Relaxed structures: Mn5O8

A uniaxial stress strained Mn5O8 along [010]. Positive strain is tensile. The atoms and the rest of the lattice relaxed, so that the only stress is the imposed one.

Mn5O8 (C2/m), -1.2% uniaxial strain along [010], spin-polarized, relaxed in PBEsol (VASP) (doubtful: this method may have relaxed the cell to another structure than the given one):
{"group": "C2/m", "cell": {"a": 9.599, "b": 5.59, "c": 4.872, "beta": 99.22}, "sites": [["Mn", "2c", 0, 0, 0.5], ["Mn", "4g", 0, 0.2541, 0], ["Mn", "4i", 0.2106, 0.5, 0.5846], ["O", "4i", 0.1031, 0, 0.862], ["O", "4i", 0.1055, 0.5, 0.8814], ["O", "8j", 0.1175, 0.2299, 0.3572]]}

Mn5O8 (C2/m), -2.4% uniaxial strain along [010], spin-polarized, relaxed in PBEsol (VASP) (doubtful: this method may have relaxed the cell to another structure than the given one):
{"group": "C2/m", "cell": {"a": 9.64, "b": 5.522, "c": 4.887, "beta": 99.4}, "sites": [["Mn", "2c", 0, 0, 0.5], ["Mn", "4g", 0, 0.2543, 0], ["Mn", "4i", 0.2111, 0.5, 0.5875], ["O", "4i", 0.1031, 0, 0.8617], ["O", "4i", 0.1062, 0.5, 0.8817], ["O", "8j", 0.1172, 0.231, 0.3572]]}

Mn5O8 (C2/m), -3.6% uniaxial strain along [010], spin-polarized, relaxed in PBEsol (VASP) (doubtful: this method may have relaxed the cell to another structure than the given one):
{"group": "C2/m", "cell": {"a": 9.714, "b": 5.455, "c": 4.901, "beta": 99.95}, "sites": [["Mn", "2c", 0, 0, 0.5], ["Mn", "4g", 0, 0.2546, 0], ["Mn", "4i", 0.2117, 0.5, 0.5937], ["O", "4i", 0.1031, 0, 0.8628], ["O", "4i", 0.1069, 0.5, 0.8842], ["O", "8j", 0.1169, 0.232, 0.3584]]}

Mn5O8 (C2/m), -3.6% uniaxial strain along [010], other dimensions held, spin-polarized, relaxed in PBEsol (VASP) (doubtful: this method may have relaxed the cell to another structure than the given one):
{"group": "C2/m", "cell": {"a": 9.566, "b": 5.455, "c": 4.857, "beta": 99.15}, "sites": [["Mn", "2c", 0, 0, 0.5], ["Mn", "4g", 0, 0.2543, 0], ["Mn", "4i", 0.2126, 0.5, 0.5869], ["O", "4i", 0.1053, 0, 0.861], ["O", "4i", 0.1079, 0.5, 0.8811], ["O", "8j", 0.1177, 0.2329, 0.3562]]}
